Trigonal Pt3Ni4Ge4 from first principles

The starting structure is that of Ni7Ge4 (P-6m2), with 3/7 of the Ni replaced by Pt in one ordered arrangement.

How was it computed?
The geometry is from r2SCAN (VASP, 500 eV cutoff) under symmetry constraints. Values from PBEsol (VASP) and the machine-learned potential MACE-MPA-0 follow a separate relaxation.

Computing times, on virtual CPUs of a shared Intel Xeon server
Method | k-points | One run
r2SCAN (VASP) | 10×10×3 | not given
r2SCAN (GPAW) | 10×10×3 | 22 min on 8 CPUs
PBEsol (VASP) | 10×10×3 | not given
MACE-MPA-0 | n/a | under 1 s on 1 CPU
One run is the wall time to compute the 11-atom cell from scratch, at fixed geometry with those k-points, plus any analysis of its bands, orbitals and charges, which differs between methods.

The properties listed below are for a state with no moment on Ni. The density of states is a broadened average over interpolated bands, and can be 20% or more from the value at the Fermi level itself. The k-mesh alone can make changes of about 3% in the density of states, so its trend here is hardly resolved.

Where are the atoms?
Trigonal, P3m1 (No. 156), with a = 3.956 Å, c = 11.502 Å
Ni 1a (0, 0, 0.1437), 1a (0, 0, 0.6222), 1c (2/3, 1/3, 0.5064), 1b (1/3, 2/3, 0.2447)
Ge 1c (2/3, 1/3, 0.2166), 1c (2/3, 1/3, 0.7073), 1b (1/3, 2/3, 0.0137), 1b (1/3, 2/3, 0.4720)
Pt 1a (0, 0, 0.3729), 1a (0, 0, 0.9241), 1b (1/3, 2/3, 0.7764)

What does the calculation predict?
Method | Formation energy (eV/atom) | Volume per atom (Å³) | Density of states within 0.4 eV of E_F (states/eV per atom)
r2SCAN | −0.266 | 14.17 | 0.42
PBEsol | −0.315 | 13.90 | 0.47
MACE-MPA-0 | −0.298 | 14.46 | n/a

It has no band gap in r2SCAN, and the states at the Fermi level are mainly Ni d and Pt d.

What is known of its stability?
At 0 K, MACE-MPA-0 finds a vibration that is very soft or unstable.